Relaxed structures: WMo

Biaxial strain was applied to WMo in the (010) plane. Positive strain is tensile. Indices refer to the conventional cell of the ordered crystal (Cmmm). On the cubic axes of the simpler crystal in which Mo and W aren't told apart, (010) is of the type {110}. The atoms and the rest of the lattice relaxed, so that the only stress is the imposed one.

WMo (Cmmm), -2% biaxial strain in the (010) plane, relaxed in PBE (VASP):
{"group": "Cmmm", "cell": {"a": 3.107, "b": 4.573, "c": 4.402}, "sites": [["Mo", "2a", 0, 0, 0], ["W", "2c", 0, 0.5, 0.5]]}

WMo (Cmmm), -1% biaxial strain in the (010) plane, relaxed in PBE (VASP):
{"group": "Cmmm", "cell": {"a": 3.139, "b": 4.534, "c": 4.447}, "sites": [["Mo", "2a", 0, 0, 0], ["W", "2c", 0, 0.5, 0.5]]}

WMo (Cmmm), +1% biaxial strain in the (010) plane, relaxed in PBE (VASP):
{"group": "Cmmm", "cell": {"a": 3.202, "b": 4.452, "c": 4.537}, "sites": [["Mo", "2a", 0, 0, 0], ["W", "2c", 0, 0.5, 0.5]]}

WMo (Cmmm), +2% biaxial strain in the (010) plane, relaxed in PBE (VASP):
{"group": "Cmmm", "cell": {"a": 3.234, "b": 4.413, "c": 4.582}, "sites": [["Mo", "2a", 0, 0, 0], ["W", "2c", 0, 0.5, 0.5]]}

WMo (Cmmm), +2% biaxial strain in the (010) plane, other dimensions held, relaxed in PBE (VASP):
{"group": "Cmmm", "cell": {"a": 3.234, "b": 4.492, "c": 4.582}, "sites": [["Mo", "2a", 0, 0, 0], ["W", "2c", 0, 0.5, 0.5]]}
